Relaxed structures: C5H7N11O6

Hydrostatic pressure was applied to C5H7N11O6. The atoms and the lattice relaxed at each pressure.

C5H7N11O6 (P-1), at 0.5 GPa, relaxed in r2SCAN+D3(BJ):
{"group": "P-1", "cell": {"a": 6.823, "b": 7.097, "c": 11.752, "alpha": 91.59, "beta": 103.9, "gamma": 93.25}, "sites": [["C", "2i", 0.1502, 0.6549, 0.6023], ["C", "2i", 0.2318, 0.4841, 0.9755], ["C", "2i", 0.2587, 0.4039, 0.8694], ["C", "2i", 0.2604, 0.4966, 0.7613], ["C", "2i", 0.2733, 0.2146, 0.8923], ["H", "2i", 0.0917, 0.8078, 0.4573], ["H", "2i", 0.1147, 0.2441, 0.4808], ["H", "2i", 0.1199, 0.3568, 0.2239], ["H", "2i", 0.16, 0.5651, 0.2952], ["H", "2i", 0.2574, 0.0772, 0.0489], ["H", "2i", 0.2929, 0.0963, 0.8379], ["H", "2i", 0.4411, 0.6669, 0.5675], ["N", "2i", 0.0312, 0.7387, 0.5161], ["N", "2i", 0.0921, 0.5768, 0.694], ["N", "2i", 0.1075, 0.4287, 0.2977], ["N", "2i", 0.2224, 0.6792, 0.0046], ["N", "2i", 0.2283, 0.3579, 0.0561], ["N", "2i", 0.2515, 0.9785, 0.2931], ["N", "2i", 0.2535, 0.1968, 0.0032], ["N", "2i", 0.3401, 0.8574, 0.378], ["N", "2i", 0.3444, 0.6204, 0.617], ["N", "2i", 0.4144, 0.5218, 0.7154], ["N", "2i", 0.4558, 0.144, 0.5973], ["O", "2i", 0.0672, 0.9754, 0.2828], ["O", "2i", 0.2033, 0.7259, 0.1021], ["O", "2i", 0.2372, 0.7915, 0.9285], ["O", "2i", 0.3421, 0.0671, 0.6497], ["O", "2i", 0.3427, 0.0776, 0.2371], ["O", "2i", 0.3897, 0.2392, 0.5088]]}

C5H7N11O6 (P-1), at 0.5 GPa, relaxed in rVV10:
{"group": "P-1", "cell": {"a": 6.73, "b": 7.124, "c": 11.96, "alpha": 91.29, "beta": 103.38, "gamma": 94.82}, "sites": [["C", "2i", 0.1529, 0.6512, 0.6038], ["C", "2i", 0.2322, 0.4884, 0.9742], ["C", "2i", 0.256, 0.4047, 0.8697], ["C", "2i", 0.2583, 0.494, 0.7618], ["C", "2i", 0.2734, 0.2165, 0.8951], ["H", "2i", 0.1073, 0.7997, 0.4589], ["H", "2i", 0.1103, 0.2408, 0.481], ["H", "2i", 0.1245, 0.3586, 0.2217], ["H", "2i", 0.1753, 0.5652, 0.2955], ["H", "2i", 0.2629, 0.0833, 0.0537], ["H", "2i", 0.2937, 0.0975, 0.8424], ["H", "2i", 0.4494, 0.661, 0.5681], ["N", "2i", 0.0386, 0.7375, 0.5182], ["N", "2i", 0.0897, 0.575, 0.695], ["N", "2i", 0.1154, 0.428, 0.2964], ["N", "2i", 0.2251, 0.6853, 0.9998], ["N", "2i", 0.2314, 0.3645, 0.0566], ["N", "2i", 0.2531, 0.9803, 0.2876], ["N", "2i", 0.2569, 0.2014, 0.0059], ["N", "2i", 0.3379, 0.8569, 0.3727], ["N", "2i", 0.3493, 0.6135, 0.6175], ["N", "2i", 0.4167, 0.516, 0.7155], ["N", "2i", 0.4523, 0.1419, 0.6012], ["O", "2i", 0.0633, 0.9759, 0.275], ["O", "2i", 0.2095, 0.7373, 0.0971], ["O", "2i", 0.239, 0.7957, 0.9215], ["O", "2i", 0.3322, 0.068, 0.6547], ["O", "2i", 0.3538, 0.0828, 0.2343], ["O", "2i", 0.3877, 0.2329, 0.5105]]}

C5H7N11O6 (P-1), at 0.5 GPa, relaxed in HSE06+D3(BJ):
{"group": "P-1", "cell": {"a": 6.867, "b": 7.175, "c": 11.879, "alpha": 89.79, "beta": 77.0, "gamma": 85.77}, "sites": [["C", "2i", 0.1472, 0.343, 0.3979], ["C", "2i", 0.2326, 0.5132, 0.0253], ["C", "2i", 0.2538, 0.5903, 0.1303], ["C", "2i", 0.2551, 0.4972, 0.2387], ["C", "2i", 0.2668, 0.7777, 0.106], ["H", "2i", 0.0907, 0.1954, 0.5447], ["H", "2i", 0.1148, 0.7538, 0.5187], ["H", "2i", 0.1179, 0.6448, 0.7772], ["H", "2i", 0.1635, 0.4413, 0.7079], ["H", "2i", 0.2573, 0.9154, 0.9484], ["H", "2i", 0.2832, 0.8936, 0.1593], ["H", "2i", 0.4354, 0.3292, 0.4343], ["N", "2i", 0.0308, 0.2598, 0.4833], ["N", "2i", 0.089, 0.4208, 0.3059], ["N", "2i", 0.1066, 0.5751, 0.7051], ["N", "2i", 0.2246, 0.3205, 0.9981], ["N", "2i", 0.2306, 0.6394, 0.9447], ["N", "2i", 0.2518, 0.797, 0.9956], ["N", "2i", 0.2573, 0.031, 0.7087], ["N", "2i", 0.3393, 0.3746, 0.3835], ["N", "2i", 0.3442, 0.146, 0.6227], ["N", "2i", 0.4073, 0.4702, 0.2853], ["N", "2i", 0.4556, 0.8516, 0.3998], ["O", "2i", 0.0759, 0.0369, 0.719], ["O", "2i", 0.2108, 0.2775, 0.902], ["O", "2i", 0.2343, 0.2094, 0.0748], ["O", "2i", 0.344, 0.9244, 0.3447], ["O", "2i", 0.3474, 0.9338, 0.7665], ["O", "2i", 0.3916, 0.7601, 0.4882]]}

C5H7N11O6 (P-1), at 2 GPa, relaxed in r2SCAN+D3(BJ):
{"group": "P-1", "cell": {"a": 6.417, "b": 7.014, "c": 11.733, "alpha": 85.42, "beta": 78.43, "gamma": 86.06}, "sites": [["C", "2i", 0.1703, 0.6425, 0.3866], ["C", "2i", 0.2398, 0.4635, 0.0225], ["C", "2i", 0.2701, 0.3755, 0.1306], ["C", "2i", 0.2789, 0.4716, 0.2341], ["C", "2i", 0.2795, 0.1826, 0.1127], ["H", "2i", 0.1082, 0.2515, 0.5222], ["H", "2i", 0.1236, 0.8066, 0.5234], ["H", "2i", 0.1422, 0.39, 0.7775], ["H", "2i", 0.1572, 0.5887, 0.6916], ["H", "2i", 0.2534, 0.0502, 0.9602], ["H", "2i", 0.3019, 0.0586, 0.1698], ["H", "2i", 0.484, 0.6604, 0.4093], ["N", "2i", 0.0518, 0.7298, 0.4741], ["N", "2i", 0.0999, 0.553, 0.3044], ["N", "2i", 0.1147, 0.4505, 0.6994], ["N", "2i", 0.2285, 0.6633, 0.9904], ["N", "2i", 0.2286, 0.3391, 0.9452], ["N", "2i", 0.2494, 0.9927, 0.7157], ["N", "2i", 0.2536, 0.1711, 0.0023], ["N", "2i", 0.3313, 0.8728, 0.6268], ["N", "2i", 0.3813, 0.6151, 0.3624], ["N", "2i", 0.4506, 0.5076, 0.269], ["N", "2i", 0.4549, 0.1397, 0.4059], ["O", "2i", 0.055, 0.0148, 0.7296], ["O", "2i", 0.196, 0.7173, 0.8937], ["O", "2i", 0.2552, 0.7714, 0.0635], ["O", "2i", 0.3255, 0.0581, 0.3667], ["O", "2i", 0.3572, 0.0634, 0.7743], ["O", "2i", 0.3942, 0.2479, 0.4883]]}
